Trigonal Ta2WNb2C5 from first principles

This crystal was derived from Ta2WMo2C5 (P3m1; itself made from MoC by substitution) by replacing Mo by Nb.

Method
Structure relaxed by r2SCAN in our DFT code. Relaxed separately: PBEsol (our DFT code).

Computing times, on virtual CPUs of a shared AMD EPYC server
Method | k-points | One run
r2SCAN (our DFT code) | 12×12×2 | 61 s on 1 CPU
PBEsol (our DFT code) | 12×12×2 | 33 s on 1 CPU
rSCAN (GPAW) | 12×12×2 | not given
HSE06 (our DFT code) | 11×11×2 | 57 s on 4 CPUs
One run is the wall time to compute the 10-atom cell from scratch, at fixed geometry with those k-points, plus any analysis of its bands, orbitals and charges, which differs between methods.

The formation energy's elemental references include diamond-cubic C. The resistivity is only the part that phonons cause in a perfect, ordered crystal, by the Boltzmann equation with harmonic phonons and no thermal expansion. In tests, half of 74 compounds measured 1.1 to 2 times r2SCAN's value, or 1.2 to 2.1 times PBEsol's, in part from their defects. A quarter measured more, carbides often several times as much, and a few about a third less than was computed. Spin-orbit coupling is left out, and can matter with Ta or W: in tests with Ta, W, Re, Ir and Pt, leaving it out put the resistivity 4 to 36% low. With a mean free path under about 3 nm a real metal's resistivity begins to saturate. That is left out, and may be why PBEsol puts titanium's and vanadium's about 25% high. Vanadium's is 60% high in r2SCAN, which makes its coupling too strong. The mean over directions is the inverse of the mean conductivity, and is near a polycrystal's value.

Structure
The crystal is trigonal (P3m1). Its primitive cell in POSCAR format:
Ta2WNb2C5
1.0
3.0174 0 0
-1.5087 2.6131 0
0 0 14.3179
C Nb Ta W
5 2 2 1
Direct
0.3333 0.6667 0.0953
0.3333 0.6667 0.2984
0.3333 0.6667 0.4989
0.3333 0.6667 0.7014
0.3333 0.6667 0.9059
0 0 0.6002
0 0 0.8006
0 0 0.1993
0 0 0.3998
0 0 0

Properties
Formation energy (eV/atom): r2SCAN gives −0.261, PBEsol gives −0.232
Volume per atom (Å³): r2SCAN gives 11.29, PBEsol gives 11.09
Resistivity from phonons at 300 K (mean over directions), in μΩ cm: PBEsol gives 54.9
Bulk modulus (GPa): PBEsol gives 317

It has no band gap in r2SCAN, and the states at the Fermi level are mainly Nb d and Ta d. It has none in HSE06 either.

Stability
At 0 K, r2SCAN finds no imaginary vibration in a supercell of 500 atoms.